Relaxed structures: Hf5Te4

In Hf5Te4, one Hf atom in 15 (12-fold site) was replaced by Ba or Re. All runs used one cell of 27 atoms, in which the atoms and the lattice relaxed.

Hf5Te4 (I4/m), relaxed in MS1 (VASP):
{"group": "I4/m", "cell": {"a": 10.658, "c": 3.73}, "sites": [["Hf", "2a", 0, 0, 0], ["Hf", "8h", 0.132, 0.8098, 0.5], ["Te", "8h", 0.0515, 0.286, 0]]}

Ba substituting for Hf (12-fold site) in Hf5Te4 (I4/m), 1 in 15, relaxed in r2SCAN (our DFT code):
{"group": "I4/m", "cell": {"a": 10.931, "c": 11.192}, "sites": [["Ba", "2a", 0, 0, 0], ["Hf", "4e", 0, 0, 0.3293], ["Hf", "8h", 0.1318, 0.1888, 0.5], ["Hf", "16i", 0.1377, 0.1976, 0.1633], ["Te", "8h", 0.0528, 0.703, 0], ["Te", "16i", 0.0506, 0.7208, 0.3313]]}

Ba substituting for Hf (12-fold site) in Hf5Te4 (I4/m), 1 in 15, relaxed in PBEsol (our DFT code):
{"group": "I4/m", "cell": {"a": 10.798, "c": 11.013}, "sites": [["Ba", "2a", 0, 0, 0], ["Hf", "4e", 0, 0, 0.3299], ["Hf", "8h", 0.1326, 0.1886, 0.5], ["Hf", "16i", 0.138, 0.1964, 0.1634], ["Te", "8h", 0.0515, 0.7004, 0], ["Te", "16i", 0.0493, 0.7175, 0.3313]]}

Ba substituting for Hf (12-fold site) in Hf5Te4 (I4/m), 1 in 15, relaxed in MS1 (VASP):
{"group": "I4/m", "cell": {"a": 10.855, "c": 11.005}, "sites": [["Ba", "2a", 0, 0, 0], ["Hf", "4e", 0, 0, 0.3287], ["Hf", "8h", 0.1322, 0.1886, 0.5], ["Hf", "16i", 0.1382, 0.1977, 0.1633], ["Te", "8h", 0.0521, 0.7014, 0], ["Te", "16i", 0.0496, 0.7187, 0.331]]}

Ba substituting for Hf (12-fold site) in Hf5Te4 (I4/m), 1 in 15, relaxed in HSE06 (our DFT code):
{"group": "I4/m", "cell": {"a": 10.931, "c": 11.115}, "sites": [["Ba", "2a", 0, 0, 0], ["Hf", "4e", 0, 0, 0.3284], ["Hf", "8h", 0.132, 0.1895, 0.5], ["Hf", "16i", 0.1374, 0.1983, 0.1628], ["Te", "8h", 0.0528, 0.7031, 0], ["Te", "16i", 0.0506, 0.7208, 0.3313]]}

Re substituting for Hf (12-fold site) in Hf5Te4 (I4/m), 1 in 15, relaxed in r2SCAN (our DFT code):
{"group": "I4/m", "cell": {"a": 10.672, "c": 11.423}, "sites": [["Hf", "4e", 0, 0, 0.3237], ["Hf", "8h", 0.1246, 0.1868, 0.5], ["Hf", "16i", 0.1199, 0.1823, 0.1469], ["Re", "2a", 0, 0, 0], ["Te", "8h", 0.0579, 0.6905, 0], ["Te", "16i", 0.0616, 0.7223, 0.3284]]}

Re substituting for Hf (12-fold site) in Hf5Te4 (I4/m), 1 in 15, relaxed in PBEsol (our DFT code):
{"group": "I4/m", "cell": {"a": 10.522, "c": 11.223}, "sites": [["Hf", "4e", 0, 0, 0.3275], ["Hf", "8h", 0.1296, 0.1874, 0.5], ["Hf", "16i", 0.1245, 0.1832, 0.1524], ["Re", "2a", 0, 0, 0], ["Te", "8h", 0.0536, 0.6927, 0], ["Te", "16i", 0.056, 0.7167, 0.3295]]}

Re substituting for Hf (12-fold site) in Hf5Te4 (I4/m), 1 in 15, relaxed in MS1 (VASP):
{"group": "I4/m", "cell": {"a": 10.55, "c": 11.263}, "sites": [["Hf", "4e", 0, 0, 0.3274], ["Hf", "8h", 0.129, 0.1876, 0.5], ["Hf", "16i", 0.1233, 0.1829, 0.1522], ["Re", "2a", 0, 0, 0], ["Te", "8h", 0.0548, 0.6942, 0], ["Te", "16i", 0.0571, 0.7174, 0.3298]]}

Re substituting for Hf (12-fold site) in Hf5Te4 (I4/m), 1 in 15, relaxed in HSE06 (our DFT code):
{"group": "I4/m", "cell": {"a": 10.612, "c": 11.354}, "sites": [["Hf", "4e", 0, 0, 0.3267], ["Hf", "8h", 0.1297, 0.1885, 0.5], ["Hf", "16i", 0.1241, 0.184, 0.1508], ["Re", "2a", 0, 0, 0], ["Te", "8h", 0.0544, 0.6944, 0], ["Te", "16i", 0.0574, 0.7196, 0.3294]]}
